Relaxed structures: La4As2TeS

Films of La4As2TeS with (110) faces were cut to different thicknesses. Each has the bulk's composition, and bare surfaces. Indices refer to the conventional cell of the ordered crystal (Imma). On the cubic axes of the simpler crystal in which S and Te aren't told apart, (110) is of the type {100}. The in-plane lattice was held at the bulk's, and all atoms relaxed.

La4As2TeS (Imma), relaxed in PBEsol:
{"group": "Imma", "cell": {"a": 8.606, "b": 8.693, "c": 12.234}, "sites": [["As", "4a", 0, 0, 0], ["As", "4c", 0.25, 0.25, 0.25], ["La", "8h", 0, 0.0156, 0.2511], ["La", "8i", 0.2488, 0.25, 0.4923], ["S", "4b", 0, 0, 0.5], ["Te", "4d", 0.25, 0.25, 0.75]]}

The (110) surface of La4As2TeS (Imma), 6.1 Å film, relaxed in r2SCAN:
16
Lattice="8.7781 0 0 -0.0008 8.7781 0 0 0 16.2494" pbc="T T F"
Te 4.351 8.727 6.144
As 8.707 4.331 6.545
As 4.354 4.333 6.592
S 8.709 8.727 6.643
La 2.078 2.226 6.705
La 2.073 6.453 6.696
La 6.59 2.219 6.81
La 6.595 6.446 6.765
La 4.255 8.662 9.439
La 4.248 4.396 9.544
La 0.028 8.657 9.485
La 0.021 4.401 9.553
S 6.525 6.543 9.606
As 2.141 2.119 9.657
As 2.143 6.545 9.705
Te 6.525 2.122 10.105

The (110) surface of La4As2TeS (Imma), 6.1 Å film, relaxed in PBEsol:
16
Lattice="8.6501 -0.0001 0 -0.0008 8.6501 0 0 0 16.2494" pbc="T T F"
Te 4.286 8.602 6.162
As 4.29 4.269 6.605
As 8.58 4.268 6.566
La 2.044 2.181 6.717
La 2.04 6.371 6.706
S 8.587 8.6 6.655
La 6.499 2.17 6.836
La 6.501 6.37 6.779
La 4.209 8.531 9.413
La 0.008 4.339 9.543
La 4.198 4.336 9.532
La 0.009 8.528 9.47
As 2.11 2.089 9.644
S 6.429 6.442 9.594
As 2.111 6.45 9.683
Te 6.428 2.093 10.087

The (110) surface of La4As2TeS (Imma), 9.2 Å film, relaxed in r2SCAN:
24
Lattice="8.7781 0 0 -0.0008 8.7781 0 0 0 19.3075" pbc="T T F"
Te 4.334 8.723 6.192
As 8.707 4.342 6.52
La 6.587 2.254 6.553
As 4.351 4.334 6.575
S 8.693 8.741 6.644
La 2.07 2.228 6.733
La 2.065 6.452 6.714
La 6.589 6.457 6.802
La 0.013 8.627 9.642
La 4.256 8.619 9.639
As 2.129 2.129 9.654
Te 6.518 2.129 9.654
La 0 4.417 9.668
La 4.243 4.409 9.665
As 2.128 6.518 9.654
S 6.517 6.518 9.654
La 6.446 6.579 12.505
La 2.188 2.03 12.575
La 2.192 6.584 12.593
S 4.342 4.295 12.663
As 8.684 8.702 12.732
La 6.449 2.004 12.754
As 4.328 8.694 12.787
Te 8.701 4.313 13.116

The (110) surface of La4As2TeS (Imma), 9.2 Å film, relaxed in PBEsol:
24
Lattice="8.6501 -0.0001 0 -0.0008 8.6501 0 0 0 19.3075" pbc="T T F"
Te 4.269 8.595 6.248
La 6.497 2.202 6.598
As 4.285 4.27 6.614
As 8.582 4.278 6.572
La 2.033 6.37 6.746
S 8.574 8.612 6.679
La 2.037 2.183 6.764
La 6.496 6.376 6.845
La 4.21 8.493 9.631
La 8.647 8.5 9.638
As 2.098 2.098 9.654
Te 6.423 2.098 9.654
La 4.198 4.345 9.669
La 8.635 4.353 9.676
As 2.097 6.423 9.654
S 6.422 6.423 9.654
La 2.159 2.013 12.543
La 6.348 6.47 12.462
S 4.27 4.234 12.628
La 2.162 6.476 12.562
La 6.349 1.994 12.71
As 4.262 8.567 12.735
As 8.56 8.576 12.693
Te 8.575 4.251 13.059

The (110) surface of La4As2TeS (Imma), 12.2 Å film, relaxed in r2SCAN:
32
Lattice="8.7781 0 0 -0.0008 8.7781 0 0 0 22.3655" pbc="T T F"
Te 4.338 8.716 6.176
La 6.588 2.253 6.521
As 8.71 4.344 6.46
As 4.355 4.338 6.59
La 2.079 2.222 6.733
La 2.076 6.449 6.715
S 8.699 8.728 6.654
La 6.589 6.453 6.8
As 2.132 2.121 9.65
Te 6.516 2.118 9.601
La 0.012 4.396 9.576
As 2.133 6.513 9.647
S 6.516 6.515 9.646
La 4.244 4.392 9.69
La 0.016 8.63 9.663
La 4.248 8.628 9.678
La 2.189 2.024 12.702
S 4.304 4.303 12.72
La 2.191 6.571 12.688
La 6.427 6.575 12.676
As 4.305 8.686 12.719
As 8.698 8.687 12.716
La 6.424 2.029 12.789
Te 8.701 4.304 12.764
La 4.366 4.229 15.566
La 8.597 8.741 15.632
S 2.091 2.12 15.712
La 4.37 8.743 15.651
La 8.566 4.231 15.845
As 6.481 6.464 15.775
As 6.476 2.109 15.906
Te 2.103 6.48 16.189

The (110) surface of La4As2TeS (Imma), 12.2 Å film, relaxed in PBEsol:
32
Lattice="8.6501 -0.0001 0 -0.0008 8.6501 0 0 0 22.3655" pbc="T T F"
Te 4.274 8.591 6.26
As 8.585 4.281 6.527
La 6.499 2.203 6.578
As 4.29 4.274 6.654
S 8.577 8.604 6.71
La 2.044 2.179 6.787
La 2.042 6.368 6.772
La 6.496 6.373 6.865
Te 6.421 2.087 9.619
La 8.646 4.335 9.606
As 2.1 2.09 9.674
La 4.198 4.33 9.721
As 2.101 6.418 9.673
S 6.421 6.421 9.674
La 0.002 8.502 9.68
La 4.2 8.499 9.689
La 6.331 6.464 12.645
La 2.16 2.009 12.686
S 4.24 4.24 12.691
Te 8.574 4.24 12.746
La 2.162 6.461 12.677
As 4.243 8.56 12.692
As 8.571 8.562 12.691
La 6.327 2.015 12.759
La 4.288 4.165 15.501
La 4.293 8.619 15.594
La 8.482 8.617 15.578
S 2.057 2.084 15.655
As 6.388 6.372 15.711
As 6.381 2.076 15.838
La 8.458 4.163 15.787
Te 2.07 6.386 16.105

The (110) surface of La4As2TeS (Imma), 15.3 Å film, relaxed in r2SCAN:
40
Lattice="8.7781 0 0 -0.0008 8.7781 0 0 0 25.4235" pbc="T T F"
Te 4.338 8.723 6.171
As 8.704 4.343 6.419
La 6.586 2.254 6.505
As 4.353 4.339 6.565
S 8.692 8.738 6.628
La 2.074 2.225 6.713
La 2.066 6.455 6.652
La 6.59 6.458 6.775
La 0.01 4.407 9.524
As 2.13 2.127 9.649
Te 6.513 2.128 9.61
As 2.131 6.521 9.587
S 6.509 6.52 9.643
La 0.011 8.635 9.64
La 4.238 4.397 9.655
La 4.244 8.634 9.652
La 2.181 6.573 12.596
La 2.177 2.028 12.721
S 4.301 4.302 12.712
Te 8.69 4.302 12.712
La 6.425 6.575 12.703
As 4.301 8.691 12.712
As 8.69 8.691 12.712
La 6.422 2.03 12.828
S 2.094 2.083 15.78
As 6.471 2.082 15.837
La 4.365 4.206 15.768
Te 2.089 6.475 15.814
As 6.472 6.476 15.774
La 4.358 8.747 15.772
La 8.591 8.746 15.784
La 8.592 4.196 15.899
La 2.013 2.145 18.649
La 6.529 6.378 18.71
La 6.536 2.148 18.771
S 8.687 8.643 18.796
As 4.25 4.264 18.859
La 2.016 6.349 18.918
As 8.676 4.26 19.005
Te 4.264 8.658 19.252

The (110) surface of La4As2TeS (Imma), 15.3 Å film, relaxed in PBEsol:
40
Lattice="8.6501 -0.0001 0 -0.0008 8.6501 0 0 0 25.4235" pbc="T T F"
Te 4.274 8.597 6.277
As 8.581 4.281 6.506
La 6.497 2.204 6.592
As 4.288 4.275 6.656
La 2.035 6.374 6.729
S 8.572 8.611 6.711
La 2.04 2.181 6.796
La 6.497 6.378 6.865
La 8.645 4.345 9.576
As 2.1 6.426 9.63
As 2.098 2.096 9.7
Te 6.42 2.097 9.653
La 4.191 4.336 9.715
S 6.415 6.425 9.693
La 4.197 8.506 9.692
La 8.647 8.507 9.683
La 2.152 6.464 12.607
La 2.149 2.012 12.735
S 4.238 4.239 12.712
Te 8.563 4.239 12.712
La 6.328 6.465 12.688
As 4.238 8.564 12.712
As 8.563 8.564 12.712
La 6.325 2.014 12.816
S 2.062 2.052 15.731
La 4.286 4.142 15.708
As 6.378 6.381 15.723
La 4.279 8.622 15.731
La 8.479 8.621 15.741
As 6.377 2.052 15.794
La 8.482 4.132 15.847
Te 2.057 6.38 15.77
La 1.98 2.099 18.559
La 6.436 6.296 18.628
La 6.442 2.104 18.695
S 8.554 8.516 18.713
As 4.189 4.202 18.768
La 1.98 6.273 18.832
As 8.546 4.197 18.918
Te 4.202 8.53 19.147
